Relaxed structures from a DFT study of B on O's site in BeO (P63mc)

They can include metastable forms and reference structures, such as a clean host or a free molecule. Learned potentials proposed many of the starting structures, and made any amorphous part.

A periodic cell (BBe112O111, charge +5), relaxed in r2SCAN:
224
Lattice="-1.3454 11.6517 -4.3705 -9.4179 6.991 4.3705 9.4179 -2.3303 8.741" pbc="T T T"
O -1.347 8.551 -2.718
O -2.683 10.882 -2.716
O -0.009 10.888 -2.712
O -4.024 13.201 -2.703
Be -1.345 10.068 -2.182
Be -3.003 12.234 -2.111
O -5.399 12.409 -0.559
O -2.577 12.496 -0.574
O 0.001 3.108 -0.536
O -1.344 5.431 -0.527
O -2.693 7.765 -0.535
O -0.001 7.763 -0.535
O -4.025 10.117 -0.541
O -1.347 10.086 -0.529
O 1.324 10.118 -0.537
O -6.726 14.756 -0.531
Be -4.19 13.206 -0.096
Be -1.353 3.889 -0.036
Be -2.698 6.211 -0.012
Be 0.003 6.212 -0.014
Be -4.039 8.517 -0.001
Be -1.347 8.498 0.004
Be 1.336 8.53 0.008
Be -5.4 10.844 0
Be -2.677 10.754 0.034
Be -0.017 10.772 0.044
Be 2.684 10.88 0.016
Be -6.777 13.21 -0.005
Be -8.092 15.532 -0.009
Be -5.444 15.568 0.008
Be -9.423 17.854 -0.024
Be -2.736 14.007 1.201
O -1.408 13.24 1.417
O -2.699 6.216 1.647
O 2.698 6.218 1.65
O -6.72 8.543 1.647
O -4.042 8.535 1.648
O -2.695 10.829 1.643
O -8.068 10.88 1.647
O -5.377 10.878 1.648
O -0.012 10.88 1.645
O -6.719 13.207 1.647
O -3.974 13.229 1.612
O -4.026 3.874 1.662
O -1.335 3.873 1.668
O 1.344 3.873 1.655
O -5.383 6.207 1.655
O 0.007 6.209 1.65
O -1.343 8.533 1.653
O 1.343 8.546 1.65
O 4.031 8.55 1.666
O 2.683 10.879 1.655
O -9.419 13.203 1.653
O -8.083 15.531 1.65
O -5.416 15.554 1.659
Be -2.707 3.116 2.149
Be -1.365 5.516 2.149
Be 2.715 3.12 2.192
Be -4.045 5.44 2.18
Be 4.043 5.438 2.193
Be 1.374 5.496 2.179
Be -5.379 7.753 2.184
Be -2.698 7.768 2.187
Be 0.007 7.772 2.191
Be 2.692 7.774 2.195
Be -4.07 10.046 2.203
Be -1.331 10.049 2.216
Be -6.738 10.087 2.18
Be 1.366 10.078 2.2
Be 4.026 10.1 2.195
Be -8.09 12.431 2.183
Be -5.48 12.373 2.22
Be 0.117 12.359 2.222
Be -9.432 14.748 2.182
Be -6.773 14.753 2.199
Be -8.047 17.041 2.184
Be 1.677 0.586 2.277
Be 0.013 3.472 2.26
Be -2.758 12.217 2.293
Be -4.22 14.859 2.334
O 1.239 0.838 3.805
O 4.007 0.784 3.834
O -0.001 2.974 3.798
O 2.699 3.113 3.842
O 5.383 3.106 3.838
O -6.732 5.438 3.844
O -4.035 5.436 3.843
O 1.335 5.417 3.832
O 4.036 5.44 3.838
O -1.338 5.46 3.815
O -8.071 7.766 3.832
O -5.388 7.769 3.841
O -2.695 7.769 3.838
O 0.003 7.765 3.84
O 2.687 7.766 3.839
O 5.385 7.771 3.84
Be -9.418 8.544 3.794
O -6.73 10.096 3.837
O -4.039 10.097 3.836
O -1.348 10.092 3.838
O 1.34 10.101 3.833
O 4.038 10.102 3.845
O -8.068 12.423 3.837
O -5.376 12.432 3.823
O -2.688 12.421 3.823
O -0.012 12.435 3.804
O -6.734 14.764 3.839
O -2.67 3.095 3.868
O -4.053 14.767 3.861
B 0.049 1.524 4.226
Be -1.421 4.014 4.277
Be 6.73 8.529 4.343
Be -6.721 8.55 4.347
Be -8.061 10.877 4.343
Be 2.772 1.618 4.416
Be 5.396 1.565 4.377
Be 1.458 3.932 4.407
Be 4.079 3.904 4.378
Be -5.393 6.221 4.362
Be -2.719 6.248 4.372
Be 0.019 6.245 4.378
Be 2.712 6.231 4.375
Be 5.389 6.21 4.365
Be -4.038 8.544 4.371
Be -1.343 8.539 4.382
Be 1.346 8.549 4.377
Be 4.033 8.541 4.358
Be -2.689 10.838 4.407
Be -5.379 10.867 4.379
Be -0.002 10.862 4.383
Be 2.681 10.878 4.364
Be -6.734 13.211 4.376
Be -4.05 13.197 4.405
Be -1.334 13.194 4.391
Be -2.695 15.541 4.397
Be -5.42 15.557 4.417
O 6.717 -0.778 6.02
O 2.679 1.559 6.016
O 5.379 1.551 6.022
O -1.335 3.816 5.986
O 1.381 3.91 6.017
O 4.044 3.882 6.022
O 6.728 3.883 6.024
O -5.394 6.225 6.028
O -2.69 6.205 6.024
O -0.002 6.205 6.026
O 2.695 6.22 6.022
O 5.381 6.208 6.02
O -6.744 8.547 6.029
O -4.033 8.547 6.022
O -1.344 8.54 6.028
O 1.343 8.544 6.027
O 4.04 8.543 6.019
O -5.388 10.872 6.022
O -2.693 10.872 6.025
O -0.007 10.877 6.016
O 2.679 10.877 6.016
O -4.036 13.201 6.021
O -1.347 13.205 6.012
O 1.343 13.201 6.02
O -2.694 15.527 6.017
Be 6.723 0.782 6.549
Be 5.343 7.713 6.545
Be 3.953 10.075 6.518
Be 2.679 12.428 6.55
Be 4.064 0.77 6.57
Be 2.742 3.116 6.586
Be 5.394 3.108 6.56
Be 8.066 3.116 6.551
Be 4.041 5.432 6.559
Be 6.727 5.427 6.552
Be -4.058 5.473 6.574
Be 1.372 5.491 6.578
Be -1.348 5.552 6.598
Be -5.325 7.771 6.556
Be -2.686 7.789 6.563
Be 0.003 7.789 6.566
Be 2.682 7.769 6.554
Be -4.029 10.105 6.565
Be -1.345 10.1 6.564
Be 1.325 10.1 6.553
Be -2.688 12.423 6.567
Be -0.003 12.422 6.561
Be -4.046 14.748 6.565
Be -1.344 14.745 6.559
Be 0.147 3.269 6.662
O 8.07 -1.555 8.205
O 4.034 0.779 8.207
O 6.732 0.772 8.216
O 0.006 3.105 8.194
O 2.693 3.108 8.208
O 5.383 3.102 8.21
O -4.051 5.444 8.212
O -1.346 5.431 8.208
O 1.342 5.438 8.221
O 4.038 5.437 8.206
O -2.699 7.765 8.206
O -0.003 7.758 8.22
O 2.693 7.764 8.206
O -1.347 10.095 8.207
O 1.338 10.097 8.205
O -2.69 12.428 8.208
O -0.004 12.427 8.207
O -1.345 14.763 8.211
Be 6.717 -0.772 8.708
Be 5.377 1.558 8.736
Be 4.047 3.883 8.746
Be -2.711 6.228 8.748
Be 2.703 6.215 8.737
Be 1.344 8.547 8.731
Be -1.353 8.553 8.736
Be -2.684 10.876 8.743
Be -0.012 10.874 8.739
Be -1.348 13.195 8.738
Be 2.701 1.558 8.752
Be 1.379 3.89 8.768
Be 0.006 6.222 8.75
O 1.349 3.874 10.392
O -1.353 8.549 10.39
O -0.002 6.212 10.46
Be 2.698 3.092 10.929
Be -1.399 5.408 10.879
Be 1.397 5.406 10.877
Be -0.004 7.828 10.868

A periodic cell (BBe112O111, charge +4, net moment 1 μB), relaxed in r2SCAN:
224
Lattice="-1.3454 11.6517 -4.3705 -9.4179 6.991 4.3705 9.4179 -2.3303 8.741" pbc="T T T"
O -1.348 8.551 -2.717
O -2.681 10.89 -2.713
O -0.011 10.891 -2.712
O -4.02 13.2 -2.702
Be -1.346 10.079 -2.186
Be -2.78 12.365 -2.217
O -5.398 12.408 -0.556
O 0.001 3.105 -0.53
O -1.343 5.432 -0.527
O -2.692 7.766 -0.532
O -0.001 7.765 -0.533
O -4.024 10.115 -0.534
O -1.347 10.09 -0.528
O 1.324 10.116 -0.53
O -2.577 12.495 -0.543
O -6.723 14.756 -0.529
Be 0 1.553 -0.307
Be -4.155 13.18 -0.137
Be -1.355 3.89 -0.028
Be -2.696 6.211 -0.008
Be 0.003 6.213 -0.009
Be -4.037 8.525 0
Be -1.347 8.507 0.005
Be 1.334 8.537 0.009
Be -5.395 10.845 -0.001
Be -2.678 10.78 0.021
Be -0.015 10.799 0.03
Be 2.681 10.881 0.015
Be -6.766 13.208 -0.004
Be -8.089 15.534 -0.001
Be -5.432 15.561 0.009
Be -9.423 17.853 -0.015
Be -2.744 14.01 1.18
O -1.412 13.24 1.454
O -2.692 6.211 1.65
O 0.007 6.212 1.648
O -2.695 10.833 1.647
O -8.071 10.876 1.649
O -0.012 10.881 1.648
O -6.721 13.207 1.649
O -3.974 13.229 1.619
O -4.027 3.874 1.662
O -1.334 3.87 1.668
O 1.337 3.867 1.656
O -5.381 6.207 1.657
O 2.689 6.21 1.653
O -6.725 8.542 1.651
O -4.042 8.534 1.651
O -1.343 8.534 1.655
O 1.342 8.546 1.653
O 4.029 8.546 1.667
O -5.378 10.88 1.651
O 2.685 10.877 1.657
O -9.418 13.206 1.654
O -8.085 15.54 1.655
O -5.415 15.552 1.663
Be -2.7 3.11 2.139
Be -1.346 5.485 2.148
Be 1.463 0.708 2.178
Be 2.705 3.114 2.185
Be 0.009 3.213 2.152
Be -4.04 5.438 2.182
Be 4.036 5.436 2.195
Be 1.352 5.459 2.181
Be -5.384 7.755 2.187
Be -2.696 7.763 2.188
Be 0.006 7.767 2.19
Be 2.686 7.766 2.196
Be -4.067 10.05 2.201
Be -6.74 10.087 2.182
Be -1.332 10.052 2.212
Be 1.363 10.08 2.199
Be 4.032 10.099 2.195
Be -8.091 12.427 2.185
Be -5.469 12.382 2.214
Be 0.108 12.365 2.22
Be -9.431 14.754 2.186
Be -6.775 14.758 2.201
Be -8.065 17.075 2.189
Be -2.748 12.228 2.294
Be -4.212 14.857 2.332
O 1.24 0.836 3.832
O 4.008 0.783 3.84
O -0.002 2.974 3.828
O 2.697 3.11 3.841
O 5.382 3.105 3.839
O -6.731 5.437 3.844
O -4.035 5.432 3.843
O 1.336 5.416 3.837
O 4.037 5.439 3.84
O -1.337 5.459 3.816
O -8.075 7.769 3.84
O -5.388 7.767 3.842
O -2.696 7.767 3.841
O 0.003 7.766 3.841
O 2.687 7.765 3.839
O 5.385 7.769 3.84
O -6.726 10.098 3.837
O -4.037 10.096 3.838
O -1.348 10.093 3.84
O 1.34 10.101 3.836
O 4.037 10.101 3.845
O -8.068 12.424 3.837
O -5.373 12.433 3.824
O -2.687 12.42 3.832
O -0.013 12.434 3.809
O -6.735 14.763 3.843
O -2.664 3.089 3.867
O -4.054 14.766 3.865
B 0.05 1.524 4.241
Be -1.384 3.996 4.235
Be 2.75 1.603 4.4
Be 5.389 1.56 4.376
Be 1.434 3.918 4.392
Be 4.07 3.9 4.378
Be -5.393 6.219 4.369
Be -2.714 6.239 4.371
Be 0.019 6.239 4.373
Be 2.706 6.224 4.374
Be 5.388 6.212 4.372
Be -4.041 8.54 4.377
Be -1.345 8.537 4.38
Be 1.347 8.547 4.376
Be 4.034 8.539 4.363
Be 6.729 8.528 4.354
Be -6.719 8.551 4.356
Be -2.69 10.838 4.409
Be -8.059 10.879 4.352
Be -5.379 10.868 4.38
Be -0.002 10.861 4.384
Be 2.683 10.877 4.368
Be -6.735 13.209 4.38
Be -4.05 13.197 4.407
Be -1.335 13.196 4.395
Be -2.695 15.545 4.4
Be -5.421 15.556 4.418
O 6.724 -0.779 6.022
O 2.679 1.557 6.018
O 5.38 1.552 6.023
O -1.337 3.814 5.991
O 1.378 3.904 6.018
O 4.046 3.884 6.025
O 6.73 3.885 6.025
O -5.393 6.223 6.028
O -2.691 6.205 6.023
O -0.004 6.204 6.024
O 2.695 6.221 6.022
O 5.385 6.218 6.024
O -6.749 8.546 6.029
O -4.043 8.543 6.027
O -1.348 8.541 6.026
O 1.344 8.545 6.025
O 4.038 8.541 6.018
O -5.388 10.873 6.023
O -2.694 10.871 6.028
O -0.004 10.877 6.019
O 2.687 10.875 6.018
O -4.038 13.201 6.024
O -1.347 13.203 6.016
O 1.344 13.201 6.022
O -2.691 15.531 6.022
Be 5.364 7.749 6.549
Be 3.99 10.074 6.517
Be 4.062 0.77 6.568
Be 6.726 0.78 6.551
Be 2.739 3.116 6.58
Be 5.395 3.109 6.56
Be 8.069 3.111 6.553
Be 4.045 5.44 6.559
Be 6.727 5.433 6.555
Be -4.061 5.473 6.572
Be -1.35 5.535 6.587
Be 1.371 5.485 6.571
Be -5.365 7.769 6.559
Be -2.693 7.785 6.563
Be 0.001 7.786 6.562
Be 2.686 7.771 6.554
Be -4.036 10.1 6.565
Be -1.345 10.098 6.566
Be 1.334 10.098 6.555
Be -2.691 12.423 6.569
Be 0 12.423 6.564
Be 2.683 12.425 6.553
Be -1.343 14.75 6.562
Be -4.043 14.754 6.566
Be 0.142 3.253 6.662
O 8.073 -1.553 8.212
O 4.031 0.78 8.208
O 6.728 0.774 8.216
O 0.007 3.105 8.201
O 2.693 3.108 8.209
O 5.382 3.104 8.211
O -4.052 5.442 8.213
O -1.349 5.427 8.199
O 1.345 5.435 8.212
O 4.039 5.438 8.208
O -2.699 7.763 8.207
O -0.002 7.761 8.211
O 2.693 7.763 8.207
O -1.347 10.095 8.21
O 1.341 10.097 8.207
O -2.69 12.427 8.209
O -0.002 12.426 8.209
O -1.346 14.759 8.21
Be 6.716 -0.772 8.717
Be 5.376 1.559 8.737
Be 4.046 3.885 8.748
Be -2.707 6.223 8.749
Be 0.005 6.221 8.745
Be 2.7 6.213 8.74
Be -1.351 8.548 8.738
Be 1.343 8.544 8.734
Be -2.686 10.874 8.745
Be -0.009 10.873 8.742
Be -1.347 13.196 8.741
Be 2.699 1.559 8.753
Be 1.377 3.894 8.771
O 1.348 3.879 10.396
O -0.003 6.211 10.41
O -1.349 8.545 10.392
Be 2.697 3.098 10.932
Be -1.367 5.427 10.895
Be 1.365 5.425 10.894
Be -0.004 7.792 10.884

A periodic cell (BBe112O111, charge -3), relaxed in r2SCAN:
224
Lattice="-1.3454 11.6517 -4.3705 -9.4179 6.991 4.3705 9.4179 -2.3303 8.741" pbc="T T T"
O -1.344 8.395 -2.771
O -2.851 10.824 -2.758
O 0.164 10.823 -2.757
O -4.201 13.224 -2.735
Be -1.343 11.06 -2.218
Be -2.891 12.459 -2.173
O 0.001 3.137 -0.588
O -1.345 5.452 -0.546
O -2.688 7.787 -0.545
O 0.001 7.788 -0.544
O -4.068 10.074 -0.522
O 1.381 10.074 -0.522
O -1.344 10.213 -0.538
O -5.433 12.421 -0.523
O -2.844 12.389 -0.453
O -6.722 14.752 -0.536
Be -1.342 8.635 -0.092
Be 0.001 1.514 0.05
Be -1.325 3.871 0.009
Be -2.678 6.235 -0.012
Be -0.005 6.232 -0.013
Be -4.033 8.545 -0.009
Be 1.347 8.545 -0.009
Be -5.386 10.872 0
Be -2.702 10.899 0.02
Be 0.015 10.899 0.02
Be -6.742 13.2 0.005
Be -4.061 13.207 0.036
Be -8.07 15.535 -0.002
O -1.378 3.957 1.635
O 1.382 3.954 1.638
O -5.378 6.217 1.644
O -2.696 6.242 1.642
O 0 6.241 1.644
O -6.712 8.546 1.626
O -4.037 8.546 1.648
O 4.037 8.55 1.644
O -1.344 8.567 1.627
O -8.064 10.867 1.636
O -9.404 13.173 1.644
O -8.045 15.499 1.643
O -4.046 3.9 1.653
O 2.701 6.236 1.653
O 1.352 8.548 1.651
O -5.386 10.872 1.656
O -2.704 10.864 1.684
O 0.012 10.864 1.684
O 2.697 10.875 1.654
O -6.729 13.193 1.655
O -4.062 13.212 1.686
O -5.375 15.528 1.651
B 0.002 1.374 1.782
O -1.344 13.195 1.804
Be 1.55 0.805 2.197
Be -2.664 3.1 2.178
Be 0 3.078 2.16
Be 2.668 3.096 2.179
Be -4.028 5.444 2.18
Be 4.036 5.437 2.184
Be -1.348 5.453 2.178
Be 1.348 5.451 2.183
Be -5.376 7.767 2.184
Be -2.681 7.787 2.163
Be -0.007 7.785 2.162
Be 2.693 7.775 2.184
Be -6.729 10.09 2.187
Be -4.036 10.1 2.189
Be -1.346 10.111 2.176
Be 1.345 10.104 2.187
Be 4.04 10.1 2.186
Be -8.077 12.42 2.19
Be -5.383 12.424 2.196
Be -2.661 12.445 2.169
Be -0.026 12.446 2.168
Be -6.724 14.744 2.183
Be -9.448 14.774 2.159
Be -4.029 14.753 2.19
Be -8.043 17.044 2.192
Be 0.002 1.518 3.55
O -8.013 7.745 3.749
O 4.094 0.772 3.847
O -2.696 3.111 3.841
O 2.702 3.108 3.842
O 5.387 3.104 3.835
O -6.7 5.422 3.816
O -4.025 5.438 3.832
O 4.031 5.433 3.833
O -1.349 5.458 3.837
O 1.355 5.456 3.839
O -5.359 7.76 3.825
O -2.68 7.775 3.827
O 0 7.774 3.828
O 2.686 7.767 3.834
O 5.358 7.753 3.816
O -6.725 10.097 3.83
O -4.042 10.093 3.844
O -1.347 10.098 3.844
O 1.345 10.092 3.841
O 4.019 10.092 3.826
O -8.072 12.438 3.832
O -5.389 12.421 3.845
O -6.717 14.75 3.837
O -4.036 14.757 3.842
O 1.503 0.737 3.917
O 0.002 3.197 3.877
O -2.708 12.419 3.867
O 0.019 12.419 3.867
Be -1.344 13.206 4.347
Be 4.045 -0.778 4.368
Be 2.72 1.555 4.407
Be 5.403 1.552 4.376
Be -4.025 3.88 4.364
Be -1.328 3.868 4.374
Be 1.332 3.867 4.375
Be 4.031 3.879 4.364
Be -8.055 6.235 4.382
Be -5.374 6.209 4.371
Be -2.681 6.217 4.361
Be 0.003 6.209 4.357
Be 2.689 6.211 4.368
Be 5.383 6.214 4.368
Be -6.736 8.533 4.373
Be -4.029 8.541 4.366
Be -1.341 8.548 4.36
Be 1.344 8.542 4.363
Be 4.035 8.542 4.373
Be 6.712 8.565 4.382
Be -8.092 10.857 4.383
Be -5.391 10.867 4.381
Be -2.696 10.878 4.37
Be 0 10.879 4.368
Be 2.689 10.871 4.373
Be 5.395 10.865 4.374
Be -6.732 13.2 4.374
Be -4.037 13.198 4.372
Be 1.349 13.199 4.373
Be -5.377 15.531 4.368
O 6.72 -0.772 5.997
O 5.392 1.548 6.026
O -1.353 3.886 6.036
O 1.359 3.883 6.037
O 4.037 3.873 6.02
O 6.713 3.853 6.016
O -5.328 6.199 6.022
O -2.673 6.214 6.018
O 0.003 6.212 6.017
O 2.686 6.205 6.021
O 5.357 6.179 6.011
O -3.98 8.544 6.017
O -1.332 8.545 6.016
O 1.332 8.54 6.017
O 3.988 8.529 6.023
O -6.558 8.56 6.005
O -5.367 10.886 6.025
O -2.688 10.873 6.023
O -0.014 10.872 6.022
O 2.639 10.875 6.021
O -4.04 13.206 6.019
O -1.346 13.205 6.018
O 1.349 13.205 6.02
O -2.692 15.524 6.004
O 2.722 1.56 6.057
Be 0.002 3.059 6.531
Be -1.337 5.423 6.549
Be 1.346 5.421 6.549
Be 4.038 5.42 6.549
Be 6.76 5.454 6.529
Be 0.001 7.762 6.549
Be 4.044 0.776 6.567
Be 6.737 0.773 6.559
Be 2.692 3.1 6.561
Be 5.387 3.103 6.556
Be 8.074 3.109 6.55
Be -4.016 5.426 6.551
Be 5.358 7.724 6.563
Be -5.31 7.757 6.561
Be -2.665 7.765 6.55
Be 2.676 7.758 6.551
Be -4.033 10.099 6.554
Be -1.349 10.102 6.555
Be 1.32 10.098 6.555
Be 3.97 10.089 6.563
Be -2.689 12.434 6.555
Be -0.003 12.435 6.555
Be 2.692 12.431 6.556
Be -4.035 14.758 6.555
Be -1.343 14.759 6.569
O 8.018 -1.576 8.12
O 4.049 0.773 8.217
O 6.729 0.777 8.199
O 0.003 3.122 8.223
O 2.696 3.105 8.213
O 5.385 3.109 8.208
O -4.019 5.429 8.203
O -1.341 5.438 8.2
O 1.35 5.436 8.199
O 4.033 5.425 8.201
O -2.67 7.768 8.199
O 0.003 7.765 8.196
O 2.678 7.761 8.2
O -1.347 10.098 8.202
O 1.331 10.092 8.202
O -2.702 12.425 8.189
O 0.013 12.424 8.189
O -1.344 14.764 8.207
Be -1.336 3.877 8.737
Be 1.342 3.877 8.738
Be 4.039 3.88 8.74
Be -2.685 6.213 8.733
Be 0.005 6.209 8.735
Be 2.696 6.211 8.732
Be -1.338 8.547 8.739
Be 1.345 8.542 8.739
Be -2.692 10.885 8.745
Be -0.004 10.884 8.747
Be 5.398 1.553 8.75
Be -1.344 13.214 8.79
O 1.352 3.872 10.375
O 0.003 6.21 10.364
O -1.346 8.541 10.375
Be 2.695 3.106 10.926
Be -1.35 5.429 10.909
Be 1.357 5.429 10.909
Be 0.002 7.762 10.924

A periodic cell (BBe52O51, charge -1, net moment 2 μB), relaxed in r2SCAN with forces of up to 0.22 eV/Å left:
104
Lattice="6.7271 6.991 0 -2.6908 9.3213 0 4.0363 2.3303 8.741" pbc="T T T"
Be 4.069 8.531 0.008
Be -1.336 8.56 0.005
Be -0.011 10.854 0.014
Be 2.709 10.865 0.002
Be 4.046 13.211 0.005
O 1.39 3.937 1.632
O 4.035 3.852 1.648
O 0.022 6.203 1.645
O 2.704 6.212 1.647
O 2.716 10.858 1.649
O 5.366 10.94 1.636
O 5.346 6.146 1.651
O -1.296 8.469 1.653
O 1.361 8.528 1.651
O 4.01 8.522 1.66
B 6.75 8.505 1.676
O 0.052 10.835 1.662
O 4.035 13.208 1.651
Be 6.739 10.228 2.144
Be 2.68 3.066 2.174
Be 1.37 5.447 2.176
Be 4.026 5.394 2.18
Be 0.029 7.735 2.184
Be 2.692 7.758 2.185
Be 1.381 10.082 2.185
Be 4.077 10.076 2.177
Be 2.7 12.413 2.175
Be 5.379 12.453 2.179
Be 4.04 14.77 2.181
Be 5.315 7.657 2.282
Be -1.256 9.976 2.292
O 2.696 3.079 3.832
O 1.36 5.433 3.83
O 4.033 5.405 3.837
O 0.021 7.738 3.844
O 2.686 7.758 3.84
O 1.383 10.08 3.84
O 4.061 10.083 3.835
O 6.741 10.151 3.834
O 2.704 12.414 3.829
O 5.391 12.43 3.834
O 4.046 14.749 3.839
O 5.303 7.702 3.906
O 8.176 7.693 3.913
Be 6.742 8.506 4.057
Be 1.357 3.875 4.367
Be 4.038 3.86 4.357
Be 2.694 6.207 4.361
Be 5.383 6.182 4.391
Be 1.353 8.53 4.376
Be 4.028 8.532 4.394
Be 0.038 10.853 4.393
Be 2.717 10.858 4.361
Be 5.399 10.867 4.372
Be 4.049 13.197 4.362
Be 6.743 13.187 4.373
Be 5.404 15.497 4.406
O 4.049 3.876 5.998
O 2.692 6.219 5.998
O 5.404 6.194 6.015
O 1.35 8.542 6.027
O 4.033 8.546 6.032
O 6.743 8.537 6.008
O 9.445 8.536 6.025
O 2.705 10.861 6.006
O 5.389 10.871 6.021
O 8.086 10.873 6.008
O 4.053 13.194 6.006
O 6.741 13.192 6.024
O 5.394 15.505 6.042
Be 2.697 3.097 6.54
Be 4.046 5.451 6.513
Be 5.414 7.772 6.522
Be 8.069 7.767 6.531
Be 6.743 10.068 6.529
Be 2.708 12.416 6.534
Be 2.698 7.767 6.559
Be 1.358 10.098 6.566
Be 4.048 10.095 6.56
Be 5.394 12.417 6.56
Be 8.087 12.415 6.554
Be 4.046 14.74 6.565
Be 6.739 14.747 6.567
O 4.042 5.508 8.105
O 2.724 12.415 8.147
O 6.731 5.421 8.21
O 2.695 7.782 8.2
O 5.4 7.777 8.188
O 8.08 7.756 8.2
O 4.052 10.097 8.202
O 6.742 10.095 8.198
O 9.406 10.089 8.151
O 5.4 12.422 8.207
O 8.09 12.423 8.204
O 6.74 14.752 8.212
O 8.083 17.092 8.212
Be 4.046 3.963 8.655
Be 5.383 6.216 8.721
Be 4.053 8.543 8.728
Be 6.741 8.543 8.725
Be 9.426 8.56 8.74
Be 5.4 10.866 8.735
Be 9.437 13.209 8.73
Be 5.384 15.525 8.738

A periodic cell (BBe52O51, charge +3), relaxed in r2SCAN with forces of up to 0.22 eV/Å left:
104
Lattice="6.7271 6.991 0 -2.6908 9.3213 0 4.0363 2.3303 8.741" pbc="T T T"
Be -0.008 6.211 0.005
Be 2.694 6.211 0.004
Be 1.337 8.547 0.002
Be 1.361 13.193 -0.001
O 1.355 3.87 1.641
O 4.04 3.872 1.649
O 5.392 6.21 1.639
O -1.342 8.537 1.623
O 1.339 8.543 1.65
O 4.042 8.546 1.636
O 0.01 10.876 1.624
O 2.698 10.87 1.638
O 5.381 10.866 1.619
O 4.037 13.202 1.639
O -0.001 6.205 1.653
O 2.698 6.212 1.653
Be 5.232 7.678 2.081
Be -1.184 10.005 2.06
Be 6.726 10.264 2.065
Be 2.716 3.107 2.169
Be 4.024 5.41 2.17
Be 1.354 5.457 2.173
Be 0.018 7.742 2.174
Be 2.665 7.761 2.172
Be 1.378 10.089 2.167
Be 4.024 10.105 2.163
Be 2.696 12.421 2.171
Be 5.374 12.443 2.166
Be 4.044 14.733 2.158
B 6.741 8.536 3.038
O 2.708 3.113 3.834
O 1.344 5.413 3.824
O 4.062 5.455 3.832
O -0.013 7.772 3.823
O 2.711 7.773 3.824
O 5.544 7.846 3.779
O 7.927 7.853 3.77
O 6.733 9.917 3.781
O 1.318 10.1 3.821
O 4.024 10.096 3.82
O 2.694 12.426 3.834
O 5.394 12.389 3.819
O 4.048 14.741 3.814
Be 1.432 3.915 4.383
Be 4.065 3.892 4.361
Be 5.415 6.123 4.38
Be 2.695 6.221 4.357
Be 1.334 8.541 4.364
Be 3.959 8.603 4.389
Be 0.063 10.924 4.377
Be 2.672 10.882 4.356
Be 5.293 10.894 4.386
Be 4.046 13.177 4.355
Be 6.729 13.189 4.364
Be 5.373 15.434 4.386
Be 6.715 8.554 4.78
O 2.694 6.211 5.997
O 5.395 6.231 5.996
O 1.349 8.539 5.999
O 4.054 8.529 5.999
O 9.401 8.533 5.993
O 2.695 10.858 6.001
O 5.395 10.858 5.998
O 8.056 10.863 5.998
O 4.047 13.201 6
O 6.73 13.204 6
O 5.382 15.548 5.996
O 4.036 3.878 6.059
O 6.729 8.54 6.217
Be 2.65 3.079 6.517
Be 4.034 5.479 6.502
Be 2.679 7.762 6.547
Be 1.353 10.076 6.541
Be 2.739 12.395 6.494
Be 5.396 12.434 6.545
Be 8.069 12.444 6.542
Be 5.341 7.743 6.641
Be 8.116 7.729 6.633
Be 4.042 10.086 6.556
Be 6.72 10.146 6.636
Be 6.74 14.749 6.551
Be 4.051 14.752 6.552
Be 4.046 3.877 8.24
O 4.044 5.433 8.193
O 6.734 5.434 8.19
O 5.368 7.749 8.242
O 2.696 7.765 8.189
O 8.094 7.756 8.236
O 4.04 10.089 8.191
O 6.731 10.115 8.237
O 9.42 10.092 8.197
O 2.699 12.418 8.19
O 5.384 12.42 8.188
O 8.077 12.42 8.186
O 6.729 14.751 8.194
O 8.075 17.083 8.184
Be 5.408 6.206 8.724
Be 9.436 8.518 8.722
Be 2.692 10.841 8.698
Be 8.064 10.891 8.723
Be 4.062 13.212 8.695
Be 6.728 13.203 8.719
Be 9.399 13.213 8.692
Be 8.072 15.523 8.72
